NaCrMoS4 (P2/m)

NaCrMoS4 was modelled from AgCrWS4 (P2/m; itself made from KCr2S4 by substitution) by replacing Ag by Na, then replacing W by Mo.

Method
We optimised the atoms and lattice with plane-wave PBE in GPAW, keeping the symmetry. For comparison we relaxed it with the machine-learned potential PET-OMat-S.

Computing times, on virtual CPUs of a shared server
Method | k-points | One run
PBE (GPAW) | 10×11×5 | 3.5 min on 8 CPUs
PET-OMat-S | n/a | under 1 s on 1 CPU
One run is the wall time to compute the 7-atom cell from scratch, at fixed geometry with those k-points, plus any analysis of its bands, orbitals and charges, which differs between methods.

A machine-learned potential finds that this structure, once disturbed, distorts and gains at least 99 meV per atom. The formation energy's elemental references include the S8 molecule. The spins were started parallel, and another order may lie lower.

Structure
{"space_group": "P2/m (No. 10)", "abc_angstrom": [5.754, 3.394, 7.418], "angles": [90, 104.7, 90], "sites": [["S", "2m", 0.2779, 0, 0.3027], ["S", "2n", 0.2385, 0.5, 0.7046], ["Cr", "1h", 0.5, 0.5, 0.5], ["Na", "1d", 0.5, 0, 0], ["Mo", "1c", 0, 0, 0.5]]}

Stability
At 0 K, PET-OMat-S finds it unstable, with imaginary vibration at the zone centre (down to 168i cm⁻¹).

Properties
Formation energy (eV/atom): PET-OMat-S gives −0.734
Volume per atom (Å³): PET-OMat-S gives 20.26
Bulk modulus (GPa): PET-OMat-S gives 35